Relaxed structures: TaMoS2Te2

In TaMoS2Te2, every Mo atom was replaced by Ti, W or Re. Each began in the structure of TaMoS2Te2, and the atoms and the lattice relaxed within its symmetry.

TaMoS2Te2 (P-6m2), relaxed in r2SCAN+D3(BJ) (VASP):
{"group": "P-6m2", "cell": {"a": 3.404, "c": 13.203}, "sites": [["Mo", "1b", 0, 0, 0.5], ["S", "2g", 0, 0, 0.1156], ["Ta", "1c", "1/3", "2/3", 0], ["Te", "2h", "1/3", "2/3", 0.3594]]}

TaTiS2Te2 (P-6m2), relaxed in PBE+D3(BJ) (VASP):
{"group": "P-6m2", "cell": {"a": 3.377, "c": 13.013}, "sites": [["S", "2g", 0, 0, 0.1183], ["Ta", "1c", "1/3", "2/3", 0], ["Te", "2h", "1/3", "2/3", 0.3501], ["Ti", "1b", 0, 0, 0.5]]}

TaReS2Te2 (P-6m2), unstable to distortion according to a learned potential, relaxed in r2SCAN+D3(BJ) (VASP):
{"group": "P-6m2", "cell": {"a": 3.397, "c": 12.69}, "sites": [["Re", "1b", 0, 0, 0.5], ["S", "2g", 0, 0, 0.1202], ["Ta", "1c", "1/3", "2/3", 0], ["Te", "2h", "1/3", "2/3", 0.3555]]}
